Relaxed structures: In2Al2N3P

A uniaxial stress strained In2Al2N3P along [001]. Positive strain is tensile. Indices refer to the conventional cell of the ordered crystal (Cm). The atoms and the rest of the lattice relaxed, so that the only stress is the imposed one.

In2Al2N3P (Cm), relaxed in r2SCAN (our DFT code):
{"group": "Cm", "cell": {"a": 12.723, "b": 3.507, "c": 6.038, "beta": 116.24}, "sites": [["Al", "2a", 0.0167, 0.5, 0.8528], ["Al", "2a", 0.2314, 0.5, 0.3633], ["In", "2a", 0.001, 0, 0.3436], ["In", "2a", 0.2477, 0, 0.9372], ["N", "2a", 0.0569, 0, 0.7559], ["N", "2a", 0.0644, 0.5, 0.2038], ["N", "2a", 0.3082, 0.5, 0.163], ["P", "2a", 0.3138, 0, 0.6204]]}

In2Al2N3P (Cm), relaxed in AM05 (Quantum ESPRESSO):
{"group": "Cm", "cell": {"a": 12.721, "b": 3.507, "c": 6.032, "beta": 116.03}, "sites": [["Al", "2a", 0.0174, 0.5, 0.8534], ["Al", "2a", 0.2306, 0.5, 0.3629], ["In", "2a", 0.0006, 0, 0.3443], ["In", "2a", 0.2478, 0, 0.9365], ["N", "2a", 0.0571, 0, 0.7558], ["N", "2a", 0.0635, 0.5, 0.205], ["N", "2a", 0.3084, 0.5, 0.1619], ["P", "2a", 0.3146, 0, 0.6202]]}

In2Al2N3P (Cm), relaxed in BEEF-vdW (VASP):
{"group": "Cm", "cell": {"a": 12.903, "b": 3.538, "c": 6.114, "beta": 116.46}, "sites": [["Al", "2a", 0.016, 0.5, 0.8522], ["Al", "2a", 0.2324, 0.5, 0.3648], ["In", "2a", 0.0012, 0, 0.3423], ["In", "2a", 0.2468, 0, 0.9358], ["N", "2a", 0.0558, 0, 0.7561], ["N", "2a", 0.0659, 0.5, 0.2028], ["N", "2a", 0.308, 0.5, 0.1643], ["P", "2a", 0.3139, 0, 0.6216]]}

In2Al2N3P (Cm), relaxed in r2SCAN+D3(BJ)-ATM (our DFT code):
{"group": "Cm", "cell": {"a": 12.685, "b": 3.497, "c": 6.022, "beta": 116.21}, "sites": [["Al", "2a", 0.0168, 0.5, 0.8528], ["Al", "2a", 0.2312, 0.5, 0.3631], ["In", "2a", 0.001, 0, 0.344], ["In", "2a", 0.2478, 0, 0.9372], ["N", "2a", 0.0569, 0, 0.7559], ["N", "2a", 0.0641, 0.5, 0.2038], ["N", "2a", 0.3083, 0.5, 0.163], ["P", "2a", 0.3139, 0, 0.6202]]}

In2Al2N3P (Cm), relaxed in HSE06 (our DFT code):
{"group": "Cm", "cell": {"a": 12.693, "b": 3.501, "c": 6.022, "beta": 116.19}, "sites": [["Al", "2a", 0.0172, 0.5, 0.8535], ["Al", "2a", 0.2311, 0.5, 0.3627], ["In", "2a", 0.0008, 0, 0.3438], ["In", "2a", 0.2477, 0, 0.9374], ["N", "2a", 0.0573, 0, 0.7554], ["N", "2a", 0.0638, 0.5, 0.205], ["N", "2a", 0.3081, 0.5, 0.1619], ["P", "2a", 0.3141, 0, 0.6203]]}

In2Al2N3P (Cm), relaxed in HSE03 (our DFT code):
{"group": "Cm", "cell": {"a": 12.702, "b": 3.504, "c": 6.026, "beta": 116.2}, "sites": [["Al", "2a", 0.0171, 0.5, 0.8535], ["Al", "2a", 0.2312, 0.5, 0.3627], ["In", "2a", 0.0008, 0, 0.3438], ["In", "2a", 0.2476, 0, 0.9373], ["N", "2a", 0.0572, 0, 0.7555], ["N", "2a", 0.0639, 0.5, 0.2049], ["N", "2a", 0.3081, 0.5, 0.162], ["P", "2a", 0.3141, 0, 0.6203]]}

In2Al2N3P (Cm), relaxed in LDA (CP2K):
{"group": "Cm", "cell": {"a": 12.632, "b": 3.475, "c": 5.977, "beta": 116.04}, "sites": [["Al", "2a", 0.0169, 0.5, 0.8529], ["Al", "2a", 0.2309, 0.5, 0.3636], ["In", "2a", 0.0006, 0, 0.3437], ["In", "2a", 0.2475, 0, 0.936], ["N", "2a", 0.0568, 0, 0.7557], ["N", "2a", 0.0643, 0.5, 0.2047], ["N", "2a", 0.3084, 0.5, 0.1635], ["P", "2a", 0.3147, 0, 0.6198]]}

In2Al2N3P (Cm), +0.5% uniaxial strain along [001], relaxed in r2SCAN (our DFT code):
{"group": "Cm", "cell": {"a": 12.729, "b": 3.501, "c": 6.069, "beta": 116.43}, "sites": [["Al", "2a", 0.0165, 0.5, 0.8525], ["Al", "2a", 0.2315, 0.5, 0.3629], ["In", "2a", 0.0015, 0, 0.344], ["In", "2a", 0.2478, 0, 0.9375], ["N", "2a", 0.0568, 0, 0.7554], ["N", "2a", 0.0642, 0.5, 0.2027], ["N", "2a", 0.3084, 0.5, 0.1639], ["P", "2a", 0.3133, 0, 0.6211]]}

In2Al2N3P (Cm), +0.5% uniaxial strain along [001], relaxed in PBEsol (our DFT code):
{"group": "Cm", "cell": {"a": 12.703, "b": 3.495, "c": 6.049, "beta": 116.17}, "sites": [["Al", "2a", 0.0173, 0.5, 0.8533], ["Al", "2a", 0.2306, 0.5, 0.3624], ["In", "2a", 0.0009, 0, 0.3447], ["In", "2a", 0.248, 0, 0.9367], ["N", "2a", 0.0572, 0, 0.7555], ["N", "2a", 0.0633, 0.5, 0.2039], ["N", "2a", 0.3084, 0.5, 0.1629], ["P", "2a", 0.3143, 0, 0.6205]]}

In2Al2N3P (Cm), +0.5% uniaxial strain along [001], relaxed in r2SCAN+D3(BJ)-ATM (our DFT code):
{"group": "Cm", "cell": {"a": 12.692, "b": 3.491, "c": 6.052, "beta": 116.39}, "sites": [["Al", "2a", 0.0166, 0.5, 0.8525], ["Al", "2a", 0.2313, 0.5, 0.3628], ["In", "2a", 0.0015, 0, 0.3443], ["In", "2a", 0.248, 0, 0.9374], ["N", "2a", 0.0568, 0, 0.7554], ["N", "2a", 0.064, 0.5, 0.2027], ["N", "2a", 0.3085, 0.5, 0.1639], ["P", "2a", 0.3134, 0, 0.6209]]}

In2Al2N3P (Cm), +0.5% uniaxial strain along [001], relaxed in HSE06 (our DFT code):
{"group": "Cm", "cell": {"a": 12.699, "b": 3.495, "c": 6.053, "beta": 116.38}, "sites": [["Al", "2a", 0.0169, 0.5, 0.8532], ["Al", "2a", 0.2313, 0.5, 0.3624], ["In", "2a", 0.0012, 0, 0.3442], ["In", "2a", 0.2478, 0, 0.9376], ["N", "2a", 0.0572, 0, 0.7548], ["N", "2a", 0.0637, 0.5, 0.204], ["N", "2a", 0.3083, 0.5, 0.1629], ["P", "2a", 0.3135, 0, 0.621]]}

In2Al2N3P (Cm), +0.5% uniaxial strain along [001], relaxed in HSE03 (our DFT code):
{"group": "Cm", "cell": {"a": 12.708, "b": 3.498, "c": 6.057, "beta": 116.38}, "sites": [["Al", "2a", 0.0169, 0.5, 0.8532], ["Al", "2a", 0.2313, 0.5, 0.3624], ["In", "2a", 0.0013, 0, 0.3441], ["In", "2a", 0.2478, 0, 0.9376], ["N", "2a", 0.0571, 0, 0.7549], ["N", "2a", 0.0638, 0.5, 0.2039], ["N", "2a", 0.3083, 0.5, 0.1629], ["P", "2a", 0.3135, 0, 0.621]]}

In2Al2N3P (Cm), +0.5% uniaxial strain along [001], relaxed in LDA (CP2K):
{"group": "Cm", "cell": {"a": 12.639, "b": 3.469, "c": 6.007, "beta": 116.23}, "sites": [["Al", "2a", 0.0167, 0.5, 0.8525], ["Al", "2a", 0.231, 0.5, 0.3633], ["In", "2a", 0.001, 0, 0.344], ["In", "2a", 0.2476, 0, 0.9363], ["N", "2a", 0.0567, 0, 0.7551], ["N", "2a", 0.0642, 0.5, 0.2037], ["N", "2a", 0.3085, 0.5, 0.1645], ["P", "2a", 0.3142, 0, 0.6206]]}

In2Al2N3P (Cm), +1% uniaxial strain along [001], relaxed in r2SCAN (our DFT code):
{"group": "Cm", "cell": {"a": 12.737, "b": 3.494, "c": 6.099, "beta": 116.6}, "sites": [["Al", "2a", 0.0164, 0.5, 0.8522], ["Al", "2a", 0.2316, 0.5, 0.3625], ["In", "2a", 0.0019, 0, 0.3443], ["In", "2a", 0.2479, 0, 0.9377], ["N", "2a", 0.0567, 0, 0.755], ["N", "2a", 0.0642, 0.5, 0.2017], ["N", "2a", 0.3085, 0.5, 0.1648], ["P", "2a", 0.3128, 0, 0.6218]]}

In2Al2N3P (Cm), +1% uniaxial strain along [001], relaxed in PBEsol (our DFT code):
{"group": "Cm", "cell": {"a": 12.71, "b": 3.489, "c": 6.079, "beta": 116.37}, "sites": [["Al", "2a", 0.0171, 0.5, 0.853], ["Al", "2a", 0.2308, 0.5, 0.3621], ["In", "2a", 0.0014, 0, 0.345], ["In", "2a", 0.2482, 0, 0.937], ["N", "2a", 0.0571, 0, 0.755], ["N", "2a", 0.0632, 0.5, 0.2028], ["N", "2a", 0.3086, 0.5, 0.1638], ["P", "2a", 0.3138, 0, 0.6213]]}

In2Al2N3P (Cm), +1% uniaxial strain along [001], relaxed in r2SCAN+D3(BJ)-ATM (our DFT code):
{"group": "Cm", "cell": {"a": 12.697, "b": 3.486, "c": 6.083, "beta": 116.58}, "sites": [["Al", "2a", 0.0164, 0.5, 0.8522], ["Al", "2a", 0.2314, 0.5, 0.3625], ["In", "2a", 0.002, 0, 0.3447], ["In", "2a", 0.2481, 0, 0.9377], ["N", "2a", 0.0567, 0, 0.7549], ["N", "2a", 0.0639, 0.5, 0.2017], ["N", "2a", 0.3086, 0.5, 0.1648], ["P", "2a", 0.3128, 0, 0.6215]]}

In2Al2N3P (Cm), +1% uniaxial strain along [001], relaxed in HSE06 (our DFT code):
{"group": "Cm", "cell": {"a": 12.702, "b": 3.49, "c": 6.083, "beta": 116.56}, "sites": [["Al", "2a", 0.0167, 0.5, 0.8528], ["Al", "2a", 0.2314, 0.5, 0.3622], ["In", "2a", 0.0017, 0, 0.3445], ["In", "2a", 0.248, 0, 0.9379], ["N", "2a", 0.0571, 0, 0.7543], ["N", "2a", 0.0636, 0.5, 0.203], ["N", "2a", 0.3084, 0.5, 0.1637], ["P", "2a", 0.313, 0, 0.6216]]}

In2Al2N3P (Cm), +1% uniaxial strain along [001], relaxed in HSE03 (our DFT code):
{"group": "Cm", "cell": {"a": 12.712, "b": 3.493, "c": 6.087, "beta": 116.56}, "sites": [["Al", "2a", 0.0167, 0.5, 0.8528], ["Al", "2a", 0.2315, 0.5, 0.3622], ["In", "2a", 0.0017, 0, 0.3445], ["In", "2a", 0.248, 0, 0.9379], ["N", "2a", 0.057, 0, 0.7545], ["N", "2a", 0.0637, 0.5, 0.2029], ["N", "2a", 0.3084, 0.5, 0.1638], ["P", "2a", 0.313, 0, 0.6215]]}

In2Al2N3P (Cm), +1% uniaxial strain along [001], relaxed in LDA (CP2K):
{"group": "Cm", "cell": {"a": 12.645, "b": 3.463, "c": 6.037, "beta": 116.41}, "sites": [["Al", "2a", 0.0165, 0.5, 0.8522], ["Al", "2a", 0.2312, 0.5, 0.363], ["In", "2a", 0.0015, 0, 0.3444], ["In", "2a", 0.2478, 0, 0.9366], ["N", "2a", 0.0567, 0, 0.7545], ["N", "2a", 0.0641, 0.5, 0.2026], ["N", "2a", 0.3087, 0.5, 0.1654], ["P", "2a", 0.3136, 0, 0.6213]]}

In2Al2N3P (Cm), +1.5% uniaxial strain along [001], relaxed in r2SCAN (our DFT code):
{"group": "Cm", "cell": {"a": 12.747, "b": 3.487, "c": 6.129, "beta": 116.78}, "sites": [["Al", "2a", 0.0162, 0.5, 0.852], ["Al", "2a", 0.2317, 0.5, 0.3621], ["In", "2a", 0.0023, 0, 0.3445], ["In", "2a", 0.248, 0, 0.9379], ["N", "2a", 0.0567, 0, 0.7545], ["N", "2a", 0.0641, 0.5, 0.2007], ["N", "2a", 0.3087, 0.5, 0.1658], ["P", "2a", 0.3123, 0, 0.6226]]}

In2Al2N3P (Cm), +1.5% uniaxial strain along [001], relaxed in PBEsol (our DFT code):
{"group": "Cm", "cell": {"a": 12.715, "b": 3.484, "c": 6.109, "beta": 116.55}, "sites": [["Al", "2a", 0.0169, 0.5, 0.8526], ["Al", "2a", 0.2309, 0.5, 0.3619], ["In", "2a", 0.0019, 0, 0.3452], ["In", "2a", 0.2483, 0, 0.9374], ["N", "2a", 0.057, 0, 0.7544], ["N", "2a", 0.0631, 0.5, 0.2018], ["N", "2a", 0.3087, 0.5, 0.1647], ["P", "2a", 0.3132, 0, 0.622]]}

In2Al2N3P (Cm), +1.5% uniaxial strain along [001], relaxed in AM05 (Quantum ESPRESSO):
{"group": "Cm", "cell": {"a": 12.742, "b": 3.49, "c": 6.123, "beta": 116.6}, "sites": [["Al", "2a", 0.0168, 0.5, 0.8524], ["Al", "2a", 0.2311, 0.5, 0.362], ["In", "2a", 0.0021, 0, 0.345], ["In", "2a", 0.2481, 0, 0.9375], ["N", "2a", 0.0568, 0, 0.7541], ["N", "2a", 0.0632, 0.5, 0.2017], ["N", "2a", 0.3089, 0.5, 0.1648], ["P", "2a", 0.313, 0, 0.6225]]}

In2Al2N3P (Cm), +1.5% uniaxial strain along [001], relaxed in BEEF-vdW (VASP):
{"group": "Cm", "cell": {"a": 12.917, "b": 3.522, "c": 6.205, "beta": 116.95}, "sites": [["Al", "2a", 0.0155, 0.5, 0.8516], ["Al", "2a", 0.2327, 0.5, 0.3639], ["In", "2a", 0.0024, 0, 0.3432], ["In", "2a", 0.2473, 0, 0.9364], ["N", "2a", 0.0557, 0, 0.7551], ["N", "2a", 0.0656, 0.5, 0.1999], ["N", "2a", 0.3083, 0.5, 0.1667], ["P", "2a", 0.3125, 0, 0.6232]]}

In2Al2N3P (Cm), +1.5% uniaxial strain along [001], relaxed in r2SCAN+D3(BJ)-ATM (our DFT code):
{"group": "Cm", "cell": {"a": 12.707, "b": 3.478, "c": 6.113, "beta": 116.75}, "sites": [["Al", "2a", 0.0163, 0.5, 0.852], ["Al", "2a", 0.2315, 0.5, 0.362], ["In", "2a", 0.0024, 0, 0.345], ["In", "2a", 0.2482, 0, 0.9379], ["N", "2a", 0.0567, 0, 0.7545], ["N", "2a", 0.0638, 0.5, 0.2007], ["N", "2a", 0.3087, 0.5, 0.1658], ["P", "2a", 0.3124, 0, 0.6223]]}

In2Al2N3P (Cm), +1.5% uniaxial strain along [001], relaxed in HSE06 (our DFT code):
{"group": "Cm", "cell": {"a": 12.707, "b": 3.485, "c": 6.113, "beta": 116.75}, "sites": [["Al", "2a", 0.0165, 0.5, 0.8525], ["Al", "2a", 0.2316, 0.5, 0.362], ["In", "2a", 0.0022, 0, 0.3447], ["In", "2a", 0.2481, 0, 0.9382], ["N", "2a", 0.057, 0, 0.7538], ["N", "2a", 0.0635, 0.5, 0.202], ["N", "2a", 0.3086, 0.5, 0.1646], ["P", "2a", 0.3124, 0, 0.6222]]}

In2Al2N3P (Cm), +1.5% uniaxial strain along [001], relaxed in HSE03 (our DFT code):
{"group": "Cm", "cell": {"a": 12.716, "b": 3.488, "c": 6.117, "beta": 116.75}, "sites": [["Al", "2a", 0.0165, 0.5, 0.8525], ["Al", "2a", 0.2317, 0.5, 0.362], ["In", "2a", 0.0022, 0, 0.3447], ["In", "2a", 0.2481, 0, 0.9382], ["N", "2a", 0.0569, 0, 0.7539], ["N", "2a", 0.0636, 0.5, 0.2019], ["N", "2a", 0.3086, 0.5, 0.1646], ["P", "2a", 0.3124, 0, 0.6221]]}

In2Al2N3P (Cm), +1.5% uniaxial strain along [001], relaxed in LDA (CP2K):
{"group": "Cm", "cell": {"a": 12.651, "b": 3.457, "c": 6.067, "beta": 116.59}, "sites": [["Al", "2a", 0.0163, 0.5, 0.8519], ["Al", "2a", 0.2313, 0.5, 0.3627], ["In", "2a", 0.002, 0, 0.3447], ["In", "2a", 0.2479, 0, 0.9369], ["N", "2a", 0.0566, 0, 0.754], ["N", "2a", 0.064, 0.5, 0.2016], ["N", "2a", 0.3088, 0.5, 0.1663], ["P", "2a", 0.3131, 0, 0.622]]}

In2Al2N3P (Cm), +1.5% uniaxial strain along [001], other dimensions held, relaxed in r2SCAN (our DFT code):
{"group": "Cm", "cell": {"a": 12.763, "b": 3.507, "c": 6.129, "beta": 116.6}, "sites": [["Al", "2a", 0.0163, 0.5, 0.8523], ["Al", "2a", 0.2318, 0.5, 0.3624], ["In", "2a", 0.0021, 0, 0.3442], ["In", "2a", 0.248, 0, 0.938], ["N", "2a", 0.0567, 0, 0.7551], ["N", "2a", 0.0643, 0.5, 0.2013], ["N", "2a", 0.3084, 0.5, 0.1648], ["P", "2a", 0.3125, 0, 0.6218]]}

In2Al2N3P (Cm), +1.5% uniaxial strain along [001], other dimensions held, relaxed in PBEsol (our DFT code):
{"group": "Cm", "cell": {"a": 12.732, "b": 3.501, "c": 6.109, "beta": 116.32}, "sites": [["Al", "2a", 0.017, 0.5, 0.853], ["Al", "2a", 0.231, 0.5, 0.3621], ["In", "2a", 0.0015, 0, 0.345], ["In", "2a", 0.2482, 0, 0.9374], ["N", "2a", 0.0571, 0, 0.7551], ["N", "2a", 0.0633, 0.5, 0.2025], ["N", "2a", 0.3085, 0.5, 0.1637], ["P", "2a", 0.3134, 0, 0.6212]]}

In2Al2N3P (Cm), +1.5% uniaxial strain along [001], other dimensions held, relaxed in r2SCAN+D3(BJ)-ATM (our DFT code):
{"group": "Cm", "cell": {"a": 12.723, "b": 3.497, "c": 6.113, "beta": 116.55}, "sites": [["Al", "2a", 0.0163, 0.5, 0.8523], ["Al", "2a", 0.2316, 0.5, 0.3624], ["In", "2a", 0.0021, 0, 0.3447], ["In", "2a", 0.2482, 0, 0.938], ["N", "2a", 0.0567, 0, 0.7551], ["N", "2a", 0.064, 0.5, 0.2013], ["N", "2a", 0.3085, 0.5, 0.1648], ["P", "2a", 0.3125, 0, 0.6214]]}

In2Al2N3P (Cm), +1.5% uniaxial strain along [001], other dimensions held, relaxed in HSE06 (our DFT code):
{"group": "Cm", "cell": {"a": 12.73, "b": 3.501, "c": 6.113, "beta": 116.54}, "sites": [["Al", "2a", 0.0166, 0.5, 0.8528], ["Al", "2a", 0.2317, 0.5, 0.3623], ["In", "2a", 0.0018, 0, 0.3444], ["In", "2a", 0.248, 0, 0.9381], ["N", "2a", 0.0571, 0, 0.7544], ["N", "2a", 0.0637, 0.5, 0.2026], ["N", "2a", 0.3084, 0.5, 0.1637], ["P", "2a", 0.3126, 0, 0.6216]]}

In2Al2N3P (Cm), +1.5% uniaxial strain along [001], other dimensions held, relaxed in HSE03 (our DFT code):
{"group": "Cm", "cell": {"a": 12.74, "b": 3.504, "c": 6.117, "beta": 116.54}, "sites": [["Al", "2a", 0.0166, 0.5, 0.8528], ["Al", "2a", 0.2317, 0.5, 0.3624], ["In", "2a", 0.0019, 0, 0.3443], ["In", "2a", 0.248, 0, 0.9381], ["N", "2a", 0.057, 0, 0.7545], ["N", "2a", 0.0638, 0.5, 0.2025], ["N", "2a", 0.3084, 0.5, 0.1638], ["P", "2a", 0.3126, 0, 0.6215]]}

In2Al2N3P (Cm), +1.5% uniaxial strain along [001], other dimensions held, relaxed in LDA (CP2K):
{"group": "Cm", "cell": {"a": 12.669, "b": 3.475, "c": 6.067, "beta": 116.38}, "sites": [["Al", "2a", 0.0164, 0.5, 0.8523], ["Al", "2a", 0.2314, 0.5, 0.363], ["In", "2a", 0.0017, 0, 0.3444], ["In", "2a", 0.2478, 0, 0.9369], ["N", "2a", 0.0567, 0, 0.7546], ["N", "2a", 0.0642, 0.5, 0.2023], ["N", "2a", 0.3086, 0.5, 0.1653], ["P", "2a", 0.3133, 0, 0.6212]]}
